Computed properties of SrNi2Zn3 (Cmcm)

The starting structure is a calculated one from the Open Quantum Materials Database.

Method
We optimised the atoms and lattice with plane-wave r2SCAN in VASP, keeping the symmetry. We then ran TM (VASP) on the result. For comparison we relaxed it with PBEsol (GPAW) and the machine-learned potential SevenNet-l3i5.

Computing times, on virtual CPUs of a shared Intel Xeon server
Method | k-points | One run
r2SCAN (VASP) | 6×6×7 | not given
r2SCAN (GPAW) | 6×6×7 | 49 min on 8 CPUs
PBEsol (GPAW) | 6×6×7 | 18 min on 8 CPUs
TM (VASP) | 6×6×7 | not given
SevenNet-l3i5 | n/a | under 1 s on 1 CPU
PBEsol+DMFT (w2dynamics) | 8×6×6 | not given
One run is the wall time to compute the 12-atom cell from scratch, at fixed geometry with those k-points, plus any analysis of its bands, orbitals and charges, which differs between methods. DMFT's k-points and times are for primitive cells, which can have fewer atoms, and one run covers its bands and all the iterations of its loop.

The properties listed below are for a state with no moment on Ni. TM is Tao and Mo's meta-GGA, which comes from an expansion of the density matrix. The density of states is a broadened average over interpolated bands, and can be 20% or more from the value at the Fermi level itself.

Properties
Method | Formation energy (eV/atom) | Volume per atom (Å³) | Bulk modulus (GPa) | Density of states within 0.4 eV of E_F (states/eV per atom)
r2SCAN | −0.267 | 16.94 | n/a | 0.50
PBEsol | −0.256 | 16.57 | n/a | 0.53
SevenNet-l3i5 | −0.282 | 17.45 | 76 | n/a
TM | n/a | n/a | n/a | 0.54

It has no band gap in r2SCAN. Dynamical mean-field theory (PBEsol+DMFT in w2dynamics; U = 8.5 eV and J = 0.93 eV on Ni d) describes the paramagnet at 600 K. Such results depend on U and J. The paramagnet is a Fermi liquid. It has a mass enhancement of 1.1 and no large unscreened d moment.

Stability
At 0 K, SevenNet-l3i5 finds no imaginary vibration in a supercell of 24 atoms.

Structure
data_SrNi2Zn3
_symmetry_space_group_name_H-M 'Cmcm'
_symmetry_Int_Tables_number 63
_cell_length_a 9.99
_cell_length_b 7.924
_cell_length_c 5.135
_cell_angle_alpha 90
_cell_angle_beta 90
_cell_angle_gamma 90
loop_
_atom_site_label
_atom_site_fract_x
_atom_site_fract_y
_atom_site_fract_z
Ni1 0.2946 0 0
Zn1 0 0.5611 0.25
Zn2 0.3 0.2693 0.25
Sr1 0 0.1661 0.25